Relaxed structures: SnPtS4

Sheets with different numbers of (100) layers were taken from layered SnPtS4, stacked as in the bulk. Indices refer to the conventional cell of the ordered crystal (P2/m). On the hexagonal axes of the simpler crystal in which Sn and Pt aren't told apart, (100) is of the type {0001}. Each sheet stands free in vacuum, and its atoms and in-plane lattice relaxed.

A sheet of SnPtS4 (P2/m), 1 layer, relaxed in PBE+D3(BJ) (VASP):
6
Lattice="3.6035 0 0 0 6.2244 0 0 0 15.8127" pbc="T T F"
S 1.802 1.174 6.493
S 0 4.018 6.601
Sn 0 0 7.906
Pt 1.802 3.112 7.906
S 0 2.207 9.212
S 1.802 5.051 9.32

A sheet of SnPtS4 (P2/m), 2 layers, relaxed in PBE+D3(BJ) (VASP):
12
Lattice="3.6145 0 0 0 6.235 0 0 0 21.1136" pbc="T T F"
S 1.807 1.173 6.47
S 0 4.019 6.583
Pt 1.807 3.106 7.888
Sn 0 6.228 7.874
S 0 2.195 9.173
S 1.807 5.058 9.292
S 1.807 1.106 11.822
S 0 3.969 11.941
Pt 1.807 3.058 13.226
Sn 0 6.171 13.24
S 0 2.145 14.53
S 1.807 4.991 14.643
